NbWMoTe6 (P3m1)

NbWMoTe6 was built from NbWMoS6 (P3m1; itself made from WS2 by substitution) by replacing S by Te.

Method
The geometry is from r2SCAN+rVV10 (our DFT code, 500 eV cutoff) under symmetry constraints. Single-point runs followed with the hybrid HSE06 (our DFT code) and the hybrid HSEsol+SOC (our DFT code). Values from rVV10 (our DFT code) follow a separate relaxation.

Computing times, on virtual CPUs of a shared AMD EPYC server
Method | k-points | One run
r2SCAN+rVV10 (our DFT code) | 10×10×2 | 1.9 min on 1 CPU
r2SCAN+rVV10 (VASP) | 10×10×2 | not given
rVV10 (our DFT code) | 10×10×2 | 74 s on 1 CPU
r2SCAN+SOC (our DFT code) | 10×10×2 | 4 min on 6 CPUs
HSE06 (our DFT code) | 10×10×2 | 93 s on 8 CPUs
HSEsol+SOC (our DFT code) | 10×10×2 | 11 min on 16 CPUs
One run is the wall time to compute the 9-atom cell from scratch, at fixed geometry with those k-points, plus any analysis of its bands, orbitals and charges, which differs between methods.

HSE06 tends to make a metal's bands too wide and its moments too large, so a GGA is often nearer to measurement. HSEsol+SOC tends to make a metal's bands too wide and its moments too large, so a GGA is often nearer to measurement. HSEsol is HSE06's screened hybrid on PBEsol in place of PBE. The density of states is a broadened average over interpolated bands, and can be 20% or more from the value at the Fermi level itself.

Structure
The crystal is trigonal (P3m1). Its primitive cell in extended XYZ format, in Å:
9
Lattice="1.7976 3.1135 0 1.7976 -3.1135 0 0 0 -21.0793" pbc="T T T"
Te 0 0 -12.187
Te 0 0 -15.894
Te 1.798 1.038 -19.275
Te 1.798 1.038 -1.748
Te 1.798 -1.038 -5.25
Te 1.798 -1.038 -8.796
Nb 1.798 -1.038 -14.041
Mo 1.798 1.038 -7.026
W 0 0 -21.051

Stability
At 0 K, rVV10 finds no imaginary vibration at the zone centre.

Properties
Formation energy (eV/atom): r2SCAN+rVV10 gives −0.295, rVV10 gives −0.166
Volume per atom (Å³): r2SCAN+rVV10 gives 26.22, rVV10 gives 27.04
Bulk modulus (GPa): r2SCAN+rVV10 gives 39, rVV10 gives 40
Density of states at E_F (states/eV per atom): r2SCAN+rVV10 gives 0.36, HSE06 gives 0.28, rVV10 gives 0.41, HSEsol+SOC gives 0.27
Shear modulus (GPa): r2SCAN+rVV10 gives 26, rVV10 gives 23
Highest phonon at Γ (cm⁻¹): rVV10 gives 260

It has no band gap in r2SCAN+rVV10, and the states at the Fermi level are mainly Nb d and Te p. It has none in HSE06 or HSEsol+SOC either.